Relaxed structures: In3Ga4AlP8

One point defect at a time was put into In3Ga4AlP8: P vacancy (site 2 of 8); Ga-on-In antisite (site 1 of 3). The perfect cell has 32 atoms. Its lattice was held, and the atoms relaxed.

In3Ga4AlP8 (Pm), relaxed in r2SCAN (VASP):
{"group": "Pm", "cell": {"a": 7.967, "b": 3.971, "c": 11.252, "beta": 90.09}, "sites": [["Al", "1a", 0.0003, 0, 0.4993], ["Ga", "1a", 0.4992, 0, 0.0009], ["Ga", "1a", 0.5011, 0, 0.5004], ["Ga", "1b", 0.2561, 0.5, 0.7456], ["Ga", "1b", 0.7443, 0.5, 0.2552], ["In", "1a", 0.9978, 0, 0.9999], ["In", "1b", 0.2526, 0.5, 0.2551], ["In", "1b", 0.7455, 0.5, 0.7462], ["P", "1a", 0.2532, 0, 0.6221], ["P", "1a", 0.261, 0, 0.1214], ["P", "1a", 0.7375, 0, 0.1327], ["P", "1a", 0.75, 0, 0.6116], ["P", "1b", 0.012, 0.5, 0.8641], ["P", "1b", 0.4909, 0.5, 0.8804], ["P", "1b", 0.5094, 0.5, 0.3844], ["P", "1b", 0.9891, 0.5, 0.3806]]}

In3Ga4AlP8 (Pm), relaxed in PBEsol (VASP):
{"group": "Pm", "cell": {"a": 7.944, "b": 3.96, "c": 11.214, "beta": 90.07}, "sites": [["Al", "1b", 0.001, 0.5, 0.4994], ["Ga", "1a", 0.2564, 0, 0.7458], ["Ga", "1a", 0.7442, 0, 0.2548], ["Ga", "1b", 0.4997, 0.5, 0.0007], ["Ga", "1b", 0.5007, 0.5, 0.5003], ["In", "1a", 0.2524, 0, 0.2551], ["In", "1a", 0.7454, 0, 0.7463], ["In", "1b", 0.9976, 0.5, 0], ["P", "1a", 0.0119, 0, 0.8642], ["P", "1a", 0.491, 0, 0.8806], ["P", "1a", 0.5092, 0, 0.3844], ["P", "1a", 0.9888, 0, 0.3801], ["P", "1b", 0.2537, 0.5, 0.6226], ["P", "1b", 0.261, 0.5, 0.1213], ["P", "1b", 0.7374, 0.5, 0.1326], ["P", "1b", 0.7497, 0.5, 0.6117]]}

A neutral P vacancy (site 2 of 8) in In3Ga4AlP8 (Pm), 32-atom cell, spin-polarized, relaxed in r2SCAN (VASP):
31
Lattice="0 -7.9423 0 7.967 0 -0.0066 -0.0093 3.9711 11.2522" pbc="T T T"
Ga 3.991 -3.971 0.003
Ga 4.018 0 0.023
P 2.094 -3.971 1.38
P 2.101 0 1.355
P 5.869 -3.971 1.488
P 5.918 0 1.492
In 2.051 -5.969 2.879
Ga 5.864 -5.963 2.873
In 2.051 -1.973 2.879
Ga 5.864 -1.979 2.873
P 7.865 -5.919 4.245
P 7.865 -2.024 4.245
P 4.032 -6.029 4.407
P 4.032 -1.914 4.407
Al 7.506 0 5.339
Ga 3.99 -3.971 5.571
Al 7.953 -3.971 5.657
Ga 3.66 0 5.965
P 5.957 -3.971 6.88
P 5.866 0 6.93
P 2.041 -3.971 6.967
Ga 2.169 -1.987 8.313
Ga 2.169 1.987 8.313
In 6.011 -2.003 8.414
In 6.011 2.003 8.414
P 0.202 -1.958 9.674
P 0.202 1.958 9.674
P 3.968 -1.991 9.91
P 3.968 1.991 9.91
In 0.025 -3.971 11.199
In -0.006 0 11.249

A neutral P vacancy (site 2 of 8) in In3Ga4AlP8 (Pm), 32-atom cell, spin-polarized, relaxed in PBEsol (VASP):
31
Lattice="0 -7.9206 0 7.9438 0 -0.0048 -0.0068 3.9603 11.2141" pbc="T T T"
Ga 3.979 -3.96 0.005
In 7.935 -3.96 0
Ga 4.011 0 0.015
P 2.097 0 1.344
P 2.083 -3.96 1.377
P 5.842 -3.96 1.499
P 5.909 0 1.476
In 2.049 -5.955 2.87
Ga 5.843 -5.957 2.871
In 2.049 -1.966 2.87
Ga 5.843 -1.963 2.871
P 7.844 -5.897 4.225
P 7.844 -2.024 4.225
P 4.013 -6.032 4.412
P 4.013 -1.889 4.412
Al 7.473 0 5.32
Ga 3.968 -3.96 5.547
Al 7.933 -3.96 5.648
Ga 3.599 0 5.99
P 5.93 -3.96 6.86
P 5.817 0 6.911
P 2.041 -3.96 6.953
Ga 2.189 -1.948 8.258
Ga 2.189 1.948 8.258
In 6.008 -1.995 8.391
In 6.008 1.995 8.391
P 0.225 -1.941 9.631
P 0.225 1.941 9.631
P 3.966 -1.981 9.875
P 3.966 1.981 9.875
In 0.038 -3.96 11.139

A neutral Ga-on-In antisite (site 1 of 3) in In3Ga4AlP8 (Pm), 32-atom cell, relaxed in r2SCAN (VASP):
32
Lattice="0 -7.9423 0 7.967 0 -0.0066 -0.0093 3.9711 11.2522" pbc="T T T"
Ga 3.978 -3.971 0.009
In 7.955 -3.971 -0.006
Ga 3.975 0 -0.004
P 1.984 0 1.276
P 2.084 -3.971 1.373
P 5.974 0 1.394
P 5.877 -3.971 1.49
In 1.999 -5.986 2.844
Ga 5.953 -5.979 2.838
In 1.999 -1.956 2.844
Ga 5.953 -1.963 2.838
P 4.059 -5.986 4.297
P 7.88 -5.964 4.276
P 4.059 -1.956 4.297
P 7.88 -1.979 4.276
Al -0.004 -3.971 5.61
Ga 3.985 -3.971 5.588
Al 7.961 0 5.624
Ga 3.989 0 5.663
P 5.962 -3.971 6.861
P 5.984 0 6.92
P 2.009 -3.971 6.988
P 1.986 0 7.04
Ga 2.007 -2.008 8.418
In 5.947 -2.01 8.417
Ga 2.007 2.008 8.418
In 5.947 2.01 8.417
P 0.077 -2.082 9.816
P 0.077 2.082 9.816
P 3.898 -1.985 9.902
P 3.898 1.985 9.902
Ga -0.005 -3.971 11.237

A neutral Ga-on-In antisite (site 1 of 3) in In3Ga4AlP8 (Pm), 32-atom cell, relaxed in PBEsol (VASP):
32
Lattice="0 -7.9206 0 7.9438 0 -0.0048 -0.0068 3.9603 11.2141" pbc="T T T"
Ga 3.97 -3.96 0.008
In 7.93 -3.96 -0.004
Ga 3.968 0 -0.003
P 1.979 0 1.271
P 2.078 -3.96 1.369
P 5.956 0 1.39
P 5.859 -3.96 1.486
In 1.992 -5.971 2.834
Ga 5.93 -5.964 2.826
Ga 5.93 -1.957 2.826
In 1.992 -1.95 2.834
P 4.045 -5.971 4.284
P 7.854 -5.947 4.257
P 7.854 -1.974 4.257
P 4.045 -1.949 4.284
Al 0.002 -3.96 5.592
Ga 3.97 -3.96 5.566
Al 0 0 5.612
Ga 3.976 0 5.648
P 5.941 -3.96 6.839
P 5.966 0 6.901
P 2.01 -3.96 6.97
P 1.987 0 7.021
Ga 2.008 -2.002 8.39
In 5.934 -2.005 8.391
Ga 2.008 2.002 8.39
In 5.934 2.005 8.391
P 0.081 -2.076 9.782
P 0.081 2.076 9.782
P 3.891 -1.98 9.871
P 3.891 1.98 9.871
Ga -0.005 -3.96 11.201
